Relaxed structures: AsOF

A uniaxial stress strained AsOF along [001]. Positive strain is tensile. Indices refer to the conventional cell of the ordered crystal (Pna21). The atoms and the rest of the lattice relaxed, so that the only stress is the imposed one.

AsOF (Pna21), relaxed in HSE06+D3(BJ) (our DFT code):
{"group": "Pna2_1", "cell": {"a": 6.134, "b": 7.658, "c": 4.37}, "sites": [["As", "4a", 0.1651, 0.071, 0.9969], ["F", "4a", 0.0911, 0.2597, 0.2029], ["O", "4a", 0.0879, 0.9259, 0.2917]]}

AsOF (Pna21), +1% uniaxial strain along [001], relaxed in r2SCAN+D3(BJ) (our DFT code):
{"group": "Pna2_1", "cell": {"a": 5.943, "b": 7.759, "c": 4.37}, "sites": [["As", "4a", 0.1722, 0.0678, 0.9953], ["F", "4a", 0.0989, 0.2534, 0.2075], ["O", "4a", 0.09, 0.923, 0.2887]]}

AsOF (Pna21), +1% uniaxial strain along [001], relaxed in rVV10 (our DFT code) (doubtful: it relaxed to a cell whose proportions differ from the given one's by over 8%):
{"group": "Pna2_1", "cell": {"a": 6.074, "b": 7.288, "c": 4.495}, "sites": [["As", "4a", 0.1726, 0.074, 0.9963], ["F", "4a", 0.0924, 0.2767, 0.2124], ["O", "4a", 0.0879, 0.9136, 0.2829]]}

AsOF (Pna21), +1% uniaxial strain along [001], relaxed in HSE06+D3(BJ) (our DFT code):
{"group": "Pna2_1", "cell": {"a": 6.114, "b": 7.643, "c": 4.414}, "sites": [["As", "4a", 0.1663, 0.0693, 0.9992], ["F", "4a", 0.0931, 0.2592, 0.2015], ["O", "4a", 0.0852, 0.925, 0.2908]]}

AsOF (Pna21), +2% uniaxial strain along [001], relaxed in r2SCAN+D3(BJ) (our DFT code):
{"group": "Pna2_1", "cell": {"a": 5.923, "b": 7.74, "c": 4.413}, "sites": [["As", "4a", 0.1734, 0.0661, 0.9976], ["F", "4a", 0.101, 0.253, 0.206], ["O", "4a", 0.0871, 0.922, 0.2879]]}

AsOF (Pna21), +2% uniaxial strain along [001], relaxed in rVV10 (our DFT code) (doubtful: it relaxed to a cell whose proportions differ from the given one's by over 8%):
{"group": "Pna2_1", "cell": {"a": 6.047, "b": 7.263, "c": 4.539}, "sites": [["As", "4a", 0.1742, 0.0719, 0.9987], ["F", "4a", 0.0952, 0.2762, 0.2115], ["O", "4a", 0.0842, 0.9118, 0.2813]]}

AsOF (Pna21), +2% uniaxial strain along [001], relaxed in HSE06+D3(BJ) (our DFT code):
{"group": "Pna2_1", "cell": {"a": 6.091, "b": 7.626, "c": 4.457}, "sites": [["As", "4a", 0.1677, 0.0675, 0.0016], ["F", "4a", 0.0955, 0.2587, 0.2002], ["O", "4a", 0.0822, 0.9239, 0.2897]]}

AsOF (Pna21), +3% uniaxial strain along [001], relaxed in r2SCAN+D3(BJ) (our DFT code):
{"group": "Pna2_1", "cell": {"a": 5.905, "b": 7.719, "c": 4.456}, "sites": [["As", "4a", 0.1745, 0.0644, 0.9999], ["F", "4a", 0.1032, 0.2526, 0.2046], ["O", "4a", 0.0841, 0.9211, 0.287]]}

AsOF (Pna21), +3% uniaxial strain along [001], relaxed in rVV10 (our DFT code) (doubtful: it relaxed to a cell whose proportions differ from the given one's by over 8%):
{"group": "Pna2_1", "cell": {"a": 6.022, "b": 7.237, "c": 4.584}, "sites": [["As", "4a", 0.1757, 0.0697, 0.0011], ["F", "4a", 0.098, 0.2758, 0.2105], ["O", "4a", 0.0802, 0.9101, 0.2798]]}

AsOF (Pna21), +3% uniaxial strain along [001], relaxed in HSE06+D3(BJ) (our DFT code):
{"group": "Pna2_1", "cell": {"a": 6.069, "b": 7.608, "c": 4.501}, "sites": [["As", "4a", 0.169, 0.0656, 0.004], ["F", "4a", 0.098, 0.2581, 0.1989], ["O", "4a", 0.0788, 0.9228, 0.2885]]}

AsOF (Pna21), +3% uniaxial strain along [001], other dimensions held, relaxed in r2SCAN+D3(BJ) (our DFT code):
{"group": "Pna2_1", "cell": {"a": 5.961, "b": 7.775, "c": 4.456}, "sites": [["As", "4a", 0.1721, 0.065, 0], ["F", "4a", 0.1006, 0.2524, 0.2026], ["O", "4a", 0.0851, 0.923, 0.2889]]}

AsOF (Pna21), +3% uniaxial strain along [001], other dimensions held, relaxed in rVV10 (our DFT code) (doubtful: it relaxed to a cell whose proportions differ from the given one's by over 8%):
{"group": "Pna2_1", "cell": {"a": 6.103, "b": 7.31, "c": 4.584}, "sites": [["As", "4a", 0.1722, 0.0709, 0.0013], ["F", "4a", 0.0947, 0.2754, 0.2076], ["O", "4a", 0.0821, 0.9132, 0.2825]]}

AsOF (Pna21), +3% uniaxial strain along [001], other dimensions held, relaxed in HSE06+D3(BJ) (our DFT code):
{"group": "Pna2_1", "cell": {"a": 6.133, "b": 7.658, "c": 4.501}, "sites": [["As", "4a", 0.1665, 0.0663, 0.004], ["F", "4a", 0.0954, 0.2581, 0.1969], ["O", "4a", 0.0799, 0.9249, 0.2906]]}

AsOF (Pna21), +3% uniaxial strain along [001], other dimensions held, relaxed in LDA (SIESTA) (doubtful: it relaxed to a cell whose proportions differ from the given one's by over 8%):
{"group": "Pna2_1", "cell": {"a": 5.692, "b": 7.253, "c": 3.831}, "sites": [["As", "4a", 0.1732, 0.1001, 0.9473], ["F", "4a", 0.0544, 0.2844, 0.2417], ["O", "4a", 0.139, 0.9335, 0.3025]]}
